Relaxed structures: PuAl2

One point defect at a time was put into PuAl2: Al vacancy; Pu vacancy; Al-on-Pu antisite. The perfect cell has 24 atoms. In each cell the atoms and the lattice relaxed.

PuAl2 (Fd-3m), spin-polarized, relaxed in TM (VASP):
{"group": "Fd-3m", "origin": 2, "cell": {"a": 7.649}, "sites": [["Al", "16c", 0, 0, 0], ["Pu", "8b", 0.125, 0.125, 0.625]]}

A neutral Al vacancy in PuAl2 (Fd-3m), 24-atom cell, spin-polarized, relaxed in PBEsol (our DFT code) (doubtful: the cell, or its vacuum, may be too small for this result):
{"group": "R-3m", "cell": {"a": 10.932, "c": 12.19}, "sites": [["Al", "9e", 0, 0.5, 0], ["Al", "18g", 0, 0.244, 0.5], ["Al", "18h", 0.0852, 0.1703, 0.1155], ["Pu", "6c", 0, 0, 0.3467], ["Pu", "18h", 0.0404, 0.5202, 0.4014]]}

A neutral Pu vacancy in PuAl2 (Fd-3m), 24-atom cell, spin-polarized, relaxed in PBEsol (our DFT code):
{"group": "P-43m", "cell": {"a": 7.656}, "sites": [["Al", "4e", 0.3745, 0.3745, 0.3745], ["Al", "12i", 0.1246, 0.1246, 0.3769], ["Pu", "3c", 0, 0.5, 0.5], ["Pu", "4e", 0.2518, 0.2518, 0.7482]]}

A neutral Al-on-Pu antisite in PuAl2 (Fd-3m), 24-atom cell, spin-polarized, relaxed in PBEsol (our DFT code):
{"group": "P-43m", "cell": {"a": 7.639}, "sites": [["Al", "1a", 0, 0, 0], ["Al", "4e", 0.3739, 0.3739, 0.3739], ["Al", "12i", 0.1245, 0.1245, 0.3767], ["Pu", "3c", 0, 0.5, 0.5], ["Pu", "4e", 0.2503, 0.2503, 0.7497]]}

A neutral Al-on-Pu antisite in PuAl2 (Fd-3m), 24-atom cell, spin-polarized, relaxed in r2SCAN (our DFT code):
{"group": "P-43m", "cell": {"a": 7.771}, "sites": [["Al", "1a", 0, 0, 0], ["Al", "4e", 0.3739, 0.3739, 0.3739], ["Al", "12i", 0.1241, 0.1241, 0.375], ["Pu", "3c", 0, 0.5, 0.5], ["Pu", "4e", 0.2479, 0.2479, 0.7521]]}

A neutral Al-on-Pu antisite in PuAl2 (Fd-3m), 24-atom cell, spin-polarized, relaxed in TM (VASP) (doubtful):
{"group": "P-43m", "cell": {"a": 7.671}, "sites": [["Al", "1a", 0, 0, 0], ["Al", "4e", 0.374, 0.374, 0.374], ["Al", "12i", 0.1241, 0.1241, 0.3747], ["Pu", "3c", 0, 0.5, 0.5], ["Pu", "4e", 0.2499, 0.2499, 0.7501]]}
